Crystal record: RbK3Se2 (P-4m2)

This crystal was built from RbK3O2 (P-4m2) by replacing O by Se.

Structure relaxed by r2SCAN in the program VASP. Also run on that structure: the hybrid HSE06 (VASP). Relaxed separately: PBEsol (VASP).

Computing times, on virtual CPUs of a shared Intel Xeon server
Method | k-points | One run
r2SCAN (VASP) | 5×5×4 | 3.4 min on 1 CPU
PBEsol (VASP) | 5×5×4 | 1.8 min on 1 CPU
r2SCAN+rVV10 (VASP) | 5×5×4 | 5.1 min on 1 CPU
B1WC (VASP) | 3×3×2 | 2.8 min on 2 CPUs
HSE06 (VASP) | 3×3×2 | 2.8 min on 2 CPUs
One run is the wall time to compute the 6-atom cell from scratch, at fixed geometry with those k-points, plus any analysis of its bands, orbitals and charges, which differs between methods.

For the thermal conductivity, force constants were fitted to randomly displaced supercells, with k-meshes of their own, for the phonons' Boltzmann equation with three-phonon, four-phonon and isotope scattering. The crystal is perfect, ordered and at its 0 K volume, and conduction and scattering by electrons are left out. With r2SCAN or PBEsol, half of about 90 measured crystals came within a fifth and nine in ten within a factor of 2, not counting the softest and most anharmonic, for which no value is given. Heat that tunnels between modes is added, by Wigner's formula. Where no program gave Born charges under r2SCAN, PBEsol's were used, which in eleven tests changed a value by up to 4%. A random alloy can conduct several times less than an ordered one, and tens of times less if its masses differ widely.

The crystal is tetragonal (P-4m2). Its primitive cell in fractional coordinates:
a, b, c = 5.504, 5.504, 7.782 Å; α, β, γ = 90°, 90°, 90°
Se 0 0.5 0.2571
Se 0.5 0 0.7429
K 0.5 0.5 0
K 0.5 0.5 0.5
K 0 0 0.5
Rb 0 0 0

At 0 K, r2SCAN finds no imaginary vibration at the zone centre.

Property | r2SCAN | HSE06 | PBEsol
Band gap (eV) | 2.36 | 2.85 | 1.93
Formation energy (eV/atom) | −1.283 | n/a | −1.073
Volume per atom (Å³) | 39.29 | n/a | 38.20
Mean lattice thermal conductivity at 300 K (W/(m K)) | 1.66 | n/a | 1.48

In r2SCAN the gap is indirect; the valence edge is mainly Se p.